Relaxed structures: CoAl

In CoAl, the spins of the Co atoms were started parallel, alternating in sign from one plane of Co to the next, or absent. Indices refer to the conventional cell of the ordered crystal (R-3m). On the cubic axes of the simpler crystal in which Al and Co aren't told apart, (0001) is of the type {111}, (11-20) is of the type {110} and (10-11) is of the type {311}. The atoms, the lattice and the sizes of the moments relaxed in each state.

CoAl (R-3m), spins ferromagnetic, relaxed in PBE (VASP):
{"group": "R-3m", "cell": {"a": 2.714, "c": 11.627}, "sites": [["Al", "3a", 0, 0, 0], ["Co", "3b", 0, 0, 0.5]]}

CoAl (R-3m), spins alternating (0001) planes, relaxed in PBE (VASP):
{"group": "R-3m", "cell": {"a": 2.712, "c": 11.652}, "sites": [["Al", "3a", 0, 0, 0], ["Co", "3b", 0, 0, 0.5]]}

CoAl (started in R-3m), spins alternating (11-20) planes, relaxed in PBE (VASP):
{"group": "C2/m", "cell": {"a": 4.673, "b": 2.698, "c": 4.18, "beta": 111.85}, "sites": [["Al", "2a", 0, 0, 0], ["Co", "2d", 0, 0.5, 0.5]]}

CoAl (started in R-3m), spins alternating (10-11) planes, relaxed in PBE (VASP):
{"group": "C2/m", "cell": {"a": 4.672, "b": 2.697, "c": 4.183, "beta": 111.89}, "sites": [["Al", "2a", 0, 0, 0], ["Co", "2d", 0, 0.5, 0.5]]}

CoAl (R-3m), no spin, relaxed in PBE (VASP):
{"group": "R-3m", "cell": {"a": 2.698, "c": 11.64}, "sites": [["Al", "3a", 0, 0, 0], ["Co", "3b", 0, 0, 0.5]]}
